Co4NiCu (Cm)

Co4NiCu was modelled from Co5Cu (Cm; itself made from Co by substitution) by replacing 20% of the Co by Ni in an ordered pattern.

The geometry is from PBE (VASP, 500 eV cutoff) under symmetry constraints. Single-point runs followed with rSCAN (VASP). Values from the machine-learned potential MACE-MPA-0 follow a separate relaxation.

Computing times, on virtual CPUs of a shared server
Method | k-points | One run
PBE (VASP) | 14×14×6 | 3.4 min on 8 CPUs
rSCAN (VASP) | 14×14×6 | 8.8 min on 16 CPUs
MACE-MPA-0 | n/a | under 1 s on 1 CPU
One run is the wall time to compute the 6-atom cell from scratch, at fixed geometry with those k-points, plus any analysis of its bands, orbitals and charges, which differs between methods.

The density of states is a broadened average over interpolated bands, and can be 20% or more from the value at the Fermi level itself. Bulk Co4NiCu was computed with parallel spins. At its relaxed geometry under PBE, one antiparallel start ends about 195 meV per magnetic atom higher, and no other order was tried.

The crystal is monoclinic (Cm). Its primitive cell in POSCAR format:
Co4NiCu
1.0
0 -2.5111 0
-4.5899 1.2555 0.0007
1.5499 0 -5.7496
Ni Co Cu
1 4 1
Direct
0.0295 0.059 0.3014
0.6907 0.3813 0.6427
0.9731 0.9461 0.7034
0.3608 0.7216 0.9672
0.6387 0.2775 0.0219
0.3072 0.6144 0.3634

Formation energy (eV/atom): PBE gives 0.055, MACE-MPA-0 gives 0.051
Spin moment per atom (μB): PBE gives 1.19, rSCAN gives 1.30
Volume per atom (Å³): PBE gives 11.04, MACE-MPA-0 gives 11.10
Bulk modulus (GPa): MACE-MPA-0 gives 181
Density of states within 0.4 eV of E_F (states/eV per atom): PBE gives 1.01, rSCAN gives 0.87

It has no band gap in PBE, and the states at the Fermi level are mainly Co d.

At 0 K, MACE-MPA-0 finds no imaginary vibration in a supercell of 48 atoms. In PBE it is unstable against its elements.